Crystal record: Ti4PbC3 (P63/mmc)

Ti4PbC3 was modelled from Ti4GaC3 (P63/mmc) by replacing Ga by Pb.

Method
Structure relaxed by r2SCAN in the program VASP. Relaxed separately: PBEsol (VASP) and the machine-learned potential PET-OMAD-S.

Computing times, on virtual CPUs of a shared AMD EPYC server
Method | k-points | One run
r2SCAN (VASP) | 13×13×2 | not given
r2SCAN (GPAW) | 13×13×2 | 12 min on 8 CPUs
PBEsol (VASP) | 13×13×2 | not given
MS0 (VASP) | 13×13×2 | not given
PET-OMAD-S | n/a | under 1 s on 1 CPU
One run is the wall time to compute the 16-atom cell from scratch, at fixed geometry with those k-points, plus any analysis of its bands, orbitals and charges, which differs between methods.

The formation energy's elemental references include diamond-cubic C. The density of states is a broadened average over interpolated bands, and can be 20% or more from the value at the Fermi level itself.

Properties
Method | Formation energy (eV/atom) | Volume per atom (Å³) | Bulk modulus (GPa) | Density of states within 0.4 eV of E_F (states/eV per atom)
r2SCAN | −0.894 | 12.81 | n/a | 0.33
PBEsol | −0.806 | 12.49 | n/a | 0.33
PET-OMAD-S | −0.814 | 12.54 | 160 | n/a

It has no band gap in r2SCAN, and the states at the Fermi level are mainly Ti d.

Stability
At 0 K, PET-OMAD-S finds no imaginary vibration in a supercell of 64 atoms.

Structure
The crystal is hexagonal (P63/mmc). Its primitive cell in extended XYZ format, in Å:
16
Lattice="1.575 -2.728 0 1.575 2.728 0 0 0 23.8542" pbc="T T T"
C 0 0 0
C 0 0 11.927
C 1.575 0.909 14.455
C 1.575 -0.909 9.399
C 1.575 -0.909 2.528
C 1.575 0.909 21.327
Ti 0 0 3.542
Ti 0 0 20.312
Ti 0 0 15.47
Ti 0 0 8.385
Ti 1.575 0.909 1.179
Ti 1.575 -0.909 22.675
Ti 1.575 -0.909 13.106
Ti 1.575 0.909 10.748
Pb 1.575 0.909 5.964
Pb 1.575 -0.909 17.891